Relaxed structures: AgIn2

In AgIn2, one In atom in 16 was replaced by Be, Ca or Sr. All runs used one cell of 24 atoms, in which the atoms and the lattice relaxed.

AgIn2 (I4/mcm), relaxed in LDA (SIESTA) (doubtful: the k-mesh, or the interpolation on it, may be too coarse):
{"group": "I4/mcm", "cell": {"a": 6.739, "c": 5.634}, "sites": [["Ag", "4a", 0, 0, 0.25], ["In", "8h", 0.1551, 0.3449, 0]]}

Be substituting for In in AgIn2 (I4/mcm), 1 in 16, relaxed in r2SCAN (our DFT code) (doubtful: the k-mesh, or the interpolation on it, may be too coarse):
{"group": "Imm2", "cell": {"a": 9.556, "b": 11.385, "c": 9.736}, "sites": [["Ag", "8e", 0.233, 0.3785, 0.2423], ["Ag", "8e", 0.248, 0.373, 0.7419], ["Be", "2b", 0, 0.5, 0.2815], ["In", "2a", 0, 0, 0.1511], ["In", "2a", 0, 0, 0.8379], ["In", "2b", 0, 0.5, 0.8451], ["In", "4c", 0.1597, 0.5, 0.5015], ["In", "4c", 0.1619, 0, 0.496], ["In", "4d", 0, 0.2378, 0.6509], ["In", "4d", 0, 0.2481, 0.3413], ["In", "8e", 0.1558, 0.2517, 0.992]]}

Be substituting for In in AgIn2 (I4/mcm), 1 in 16, relaxed in PBEsol (our DFT code) (doubtful: the k-mesh, or the interpolation on it, may be too coarse):
{"group": "Imm2", "cell": {"a": 9.487, "b": 11.269, "c": 9.595}, "sites": [["Ag", "8e", 0.2328, 0.3781, 0.241], ["Ag", "8e", 0.2465, 0.3741, 0.7431], ["Be", "2b", 0, 0.5, 0.2685], ["In", "2a", 0, 0, 0.1504], ["In", "2a", 0, 0, 0.8349], ["In", "2b", 0, 0.5, 0.8673], ["In", "4c", 0.1571, 0.5, 0.5004], ["In", "4c", 0.1604, 0, 0.4958], ["In", "4d", 0, 0.2417, 0.6516], ["In", "4d", 0, 0.247, 0.34], ["In", "8e", 0.1561, 0.2486, 0.9918]]}

Be substituting for In in AgIn2 (I4/mcm), 1 in 16, relaxed in r2SCAN+SOC (our DFT code) (doubtful: the k-mesh, or the interpolation on it, may be too coarse):
{"group": "Imm2", "cell": {"a": 9.553, "b": 11.38, "c": 9.723}, "sites": [["Ag", "8e", 0.2333, 0.3785, 0.2427], ["Ag", "8e", 0.2481, 0.373, 0.7418], ["Be", "2b", 0, 0.5, 0.2813], ["In", "2a", 0, 0, 0.1513], ["In", "2a", 0, 0, 0.8384], ["In", "2b", 0, 0.5, 0.8444], ["In", "4c", 0.1595, 0.5, 0.5016], ["In", "4c", 0.1621, 0, 0.496], ["In", "4d", 0, 0.2376, 0.6506], ["In", "4d", 0, 0.2481, 0.3409], ["In", "8e", 0.1556, 0.252, 0.9921]]}

Be substituting for In in AgIn2 (I4/mcm), 1 in 16, relaxed in HSE06 (our DFT code) (doubtful: the k-mesh, or the interpolation on it, may be too coarse):
{"group": "Imm2", "cell": {"a": 9.617, "b": 11.434, "c": 9.76}, "sites": [["Ag", "8e", 0.2318, 0.3784, 0.2412], ["Ag", "8e", 0.247, 0.3736, 0.7423], ["Be", "2b", 0, 0.5, 0.2798], ["In", "2a", 0, 0, 0.1501], ["In", "2a", 0, 0, 0.8353], ["In", "2b", 0, 0.5, 0.8582], ["In", "4c", 0.158, 0.5, 0.5013], ["In", "4c", 0.161, 0, 0.4957], ["In", "4d", 0, 0.2392, 0.6508], ["In", "4d", 0, 0.2474, 0.3405], ["In", "8e", 0.1561, 0.249, 0.9915]]}

Ca substituting for In in AgIn2 (I4/mcm), 1 in 16, relaxed in r2SCAN (our DFT code) (doubtful: the k-mesh, or the interpolation on it, may be too coarse):
{"group": "Imm2", "cell": {"a": 9.858, "b": 11.52, "c": 9.576}, "sites": [["Ag", "8e", 0.2412, 0.1266, 0.7597], ["Ag", "8e", 0.2478, 0.1254, 0.2493], ["Ca", "2b", 0, 0.5, 0.1324], ["In", "2a", 0, 0, 0.1749], ["In", "2a", 0, 0, 0.8633], ["In", "2b", 0, 0.5, 0.7889], ["In", "4c", 0.1533, 0, 0.5068], ["In", "4c", 0.1558, 0.5, 0.4941], ["In", "4d", 0, 0.2435, 0.6533], ["In", "4d", 0, 0.2513, 0.3394], ["In", "8e", 0.1547, 0.2568, 0.0044]]}

Ca substituting for In in AgIn2 (I4/mcm), 1 in 16, relaxed in PBEsol (our DFT code) (doubtful: the k-mesh, or the interpolation on it, may be too coarse):
{"group": "Imm2", "cell": {"a": 9.754, "b": 11.347, "c": 9.521}, "sites": [["Ag", "8e", 0.2416, 0.1267, 0.7583], ["Ag", "8e", 0.2476, 0.1252, 0.248], ["Ca", "2b", 0, 0.5, 0.1406], ["In", "2a", 0, 0, 0.168], ["In", "2a", 0, 0, 0.8577], ["In", "2b", 0, 0.5, 0.8029], ["In", "4c", 0.1539, 0, 0.505], ["In", "4c", 0.1553, 0.5, 0.4956], ["In", "4d", 0, 0.2458, 0.6539], ["In", "4d", 0, 0.2507, 0.3418], ["In", "8e", 0.1546, 0.2569, 0.0031]]}

Ca substituting for In in AgIn2 (I4/mcm), 1 in 16, relaxed in r2SCAN+SOC (our DFT code) (doubtful: the k-mesh, or the interpolation on it, may be too coarse):
{"group": "Imm2", "cell": {"a": 9.843, "b": 11.512, "c": 9.578}, "sites": [["Ag", "8e", 0.2414, 0.1267, 0.7597], ["Ag", "8e", 0.2477, 0.1255, 0.2493], ["Ca", "2b", 0, 0.5, 0.1319], ["In", "2a", 0, 0, 0.1749], ["In", "2a", 0, 0, 0.8633], ["In", "2b", 0, 0.5, 0.7883], ["In", "4c", 0.1533, 0, 0.5068], ["In", "4c", 0.1558, 0.5, 0.4941], ["In", "4d", 0, 0.2433, 0.6532], ["In", "4d", 0, 0.2516, 0.3399], ["In", "8e", 0.1547, 0.2567, 0.0044]]}

Ca substituting for In in AgIn2 (I4/mcm), 1 in 16, relaxed in HSE06 (our DFT code) (doubtful: the k-mesh, or the interpolation on it, may be too coarse):
{"group": "Imm2", "cell": {"a": 9.9, "b": 11.577, "c": 9.639}, "sites": [["Ag", "8e", 0.2429, 0.1265, 0.7583], ["Ag", "8e", 0.2478, 0.1252, 0.2504], ["Ca", "2b", 0, 0.5, 0.1311], ["In", "2a", 0, 0, 0.1728], ["In", "2a", 0, 0, 0.8616], ["In", "2b", 0, 0.5, 0.7892], ["In", "4c", 0.1526, 0, 0.5068], ["In", "4c", 0.1559, 0.5, 0.4942], ["In", "4d", 0, 0.2444, 0.6552], ["In", "4d", 0, 0.2503, 0.3414], ["In", "8e", 0.1549, 0.2548, 0.0039]]}

Sr substituting for In in AgIn2 (I4/mcm), 1 in 16, relaxed in r2SCAN (our DFT code) (doubtful: the k-mesh, or the interpolation on it, may be too coarse):
{"group": "Imm2", "cell": {"a": 9.884, "b": 11.601, "c": 9.632}, "sites": [["Ag", "8e", 0.2428, 0.128, 0.755], ["Ag", "8e", 0.2477, 0.3751, 0.7675], ["In", "2a", 0, 0, 0.1849], ["In", "2a", 0, 0, 0.8638], ["In", "2b", 0, 0.5, 0.7443], ["In", "4c", 0.1493, 0, 0.5115], ["In", "4c", 0.1617, 0.5, 0.485], ["In", "4d", 0, 0.24, 0.654], ["In", "4d", 0, 0.256, 0.3389], ["In", "8e", 0.1568, 0.2393, 0.0123], ["Sr", "2b", 0, 0.5, 0.0892]]}

Sr substituting for In in AgIn2 (I4/mcm), 1 in 16, relaxed in PBEsol (our DFT code) (doubtful: the k-mesh, or the interpolation on it, may be too coarse):
{"group": "Imm2", "cell": {"a": 9.779, "b": 11.461, "c": 9.536}, "sites": [["Ag", "8e", 0.2424, 0.1273, 0.7564], ["Ag", "8e", 0.2499, 0.375, 0.7617], ["In", "2a", 0, 0, 0.1782], ["In", "2a", 0, 0, 0.8609], ["In", "2b", 0, 0.5, 0.76], ["In", "4c", 0.1504, 0, 0.5093], ["In", "4c", 0.1597, 0.5, 0.4895], ["In", "4d", 0, 0.2418, 0.655], ["In", "4d", 0, 0.2545, 0.3409], ["In", "8e", 0.1567, 0.244, 0.0091], ["Sr", "2b", 0, 0.5, 0.1023]]}

Sr substituting for In in AgIn2 (I4/mcm), 1 in 16, relaxed in r2SCAN+SOC (our DFT code) (doubtful: the k-mesh, or the interpolation on it, may be too coarse):
{"group": "Imm2", "cell": {"a": 9.872, "b": 11.592, "c": 9.63}, "sites": [["Ag", "8e", 0.2428, 0.1281, 0.7551], ["Ag", "8e", 0.2478, 0.3751, 0.7675], ["In", "2a", 0, 0, 0.1846], ["In", "2a", 0, 0, 0.8636], ["In", "2b", 0, 0.5, 0.7443], ["In", "4c", 0.1493, 0, 0.5116], ["In", "4c", 0.1618, 0.5, 0.485], ["In", "4d", 0, 0.24, 0.6538], ["In", "4d", 0, 0.2559, 0.3391], ["In", "8e", 0.1568, 0.2395, 0.0123], ["Sr", "2b", 0, 0.5, 0.0892]]}

Sr substituting for In in AgIn2 (I4/mcm), 1 in 16, relaxed in HSE06 (our DFT code) (doubtful: the k-mesh, or the interpolation on it, may be too coarse):
{"group": "Imm2", "cell": {"a": 9.922, "b": 11.663, "c": 9.684}, "sites": [["Ag", "8e", 0.2446, 0.1278, 0.7547], ["Ag", "8e", 0.2478, 0.3753, 0.7667], ["In", "2a", 0, 0, 0.1822], ["In", "2a", 0, 0, 0.8615], ["In", "2b", 0, 0.5, 0.7461], ["In", "4c", 0.1488, 0, 0.5115], ["In", "4c", 0.1612, 0.5, 0.4857], ["In", "4d", 0, 0.241, 0.6567], ["In", "4d", 0, 0.2543, 0.3412], ["In", "8e", 0.157, 0.2393, 0.0113], ["Sr", "2b", 0, 0.5, 0.0895]]}

Sr substituting for In in AgIn2 (I4/mcm), 1 in 16, relaxed in LDA (SIESTA) (doubtful: the k-mesh, or the interpolation on it, may be too coarse):
{"group": "Imm2", "cell": {"a": 9.705, "b": 11.339, "c": 9.482}, "sites": [["Ag", "8e", 0.2436, 0.1267, 0.7553], ["Ag", "8e", 0.2498, 0.1256, 0.2628], ["In", "2a", 0, 0, 0.1792], ["In", "2a", 0, 0, 0.863], ["In", "2b", 0, 0.5, 0.7584], ["In", "4c", 0.1501, 0, 0.5094], ["In", "4c", 0.1592, 0.5, 0.49], ["In", "4d", 0, 0.241, 0.6544], ["In", "4d", 0, 0.2565, 0.3422], ["In", "8e", 0.1555, 0.2433, 0.009], ["Sr", "2b", 0, 0.5, 0.0986]]}
